Relaxed structures: SnS2

Biaxial strain was applied to SnS2 in the (0001) plane. Positive strain is tensile. The atoms and the rest of the lattice relaxed, so that the only stress is the imposed one.

SnS2 (P-3m1), -0.8% biaxial strain in the (0001) plane, relaxed in PBE+D3(BJ) (VASP):
{"group": "P-3m1", "cell": {"a": 3.638, "c": 5.84}, "sites": [["S", "2d", "1/3", "2/3", 0.2549], ["Sn", "1a", 0, 0, 0]]}

SnS2 (P-3m1), -2.4% biaxial strain in the (0001) plane, relaxed in PBE+D3(BJ) (VASP):
{"group": "P-3m1", "cell": {"a": 3.579, "c": 5.914}, "sites": [["S", "2d", "1/3", "2/3", 0.2551], ["Sn", "1a", 0, 0, 0]]}

SnS2 (P-3m1), -2.4% biaxial strain in the (0001) plane, other dimensions held, relaxed in PBE+D3(BJ) (VASP):
{"group": "P-3m1", "cell": {"a": 3.579, "c": 5.799}, "sites": [["S", "2d", "1/3", "2/3", 0.2595], ["Sn", "1a", 0, 0, 0]]}
